Computed properties of Al8AsP3Sb4 (R-3m)

Al8AsP3Sb4 was modelled from Al2AsSb (R-3m; itself made from InSb by substitution) by replacing 75% of the As by P in an ordered pattern.

Method
Structure relaxed by r2SCAN in the program VASP. Relaxed separately: the machine-learned potential PET-MAD-S 1.6.

Computing times, on virtual CPUs of a shared Intel Xeon server
Method | k-points | One run
r2SCAN (VASP) | 5×5×5 | 2.9 min on 2 CPUs
SCAN+rVV10 (VASP) | 5×5×5 | 7.4 min on 1 CPU
LAK (VASP) | 5×5×5 | 5.9 min on 1 CPU
HSE06 (VASP) | 6×6×6 | 26 min on 16 CPUs
PET-MAD-S 1.6 | n/a | under 1 s on 1 CPU
One run is the wall time to compute the 16-atom cell from scratch, at fixed geometry with those k-points, plus any analysis of its bands, orbitals and charges, which differs between methods. HSE06 (VASP) takes its exact exchange from every second k-point along each axis.

The formation energy's elemental references include orthorhombic P. The density of states is a broadened average over interpolated bands, and can be 20% or more from the value at the Fermi level itself. The k-mesh alone can make changes of about 3% in the density of states, so its trend here is hardly resolved.

Structure
data_Al8AsP3Sb4
_symmetry_space_group_name_H-M 'R-3m'
_symmetry_Int_Tables_number 166
_cell_length_a 7.457
_cell_length_b 7.457
_cell_length_c 19.768
_cell_angle_alpha 90
_cell_angle_beta 90
_cell_angle_gamma 120
loop_
_atom_site_label
_atom_site_fract_x
_atom_site_fract_y
_atom_site_fract_z
Al1 0.1696 0.3392 0.0709
Al2 0 0 0.2638
P1 0 0.5 0
As1 0 0 0
Sb1 0 0 0.5
Sb2 0 0.5 0.5

Properties
Property | Method and value
Formation energy (eV/atom) | r2SCAN gives −0.132, PET-MAD-S 1.6 gives −0.145
Volume per atom (Å³) | r2SCAN gives 19.83, PET-MAD-S 1.6 gives 19.93
Bulk modulus (GPa) | PET-MAD-S 1.6 gives 78
Density of states within 0.4 eV of E_F (states/eV per atom) | r2SCAN gives 0.32

It has no band gap in r2SCAN. It has none in HSE06 either.

Stability
At 0 K, PET-MAD-S 1.6 finds no imaginary vibration at the zone centre.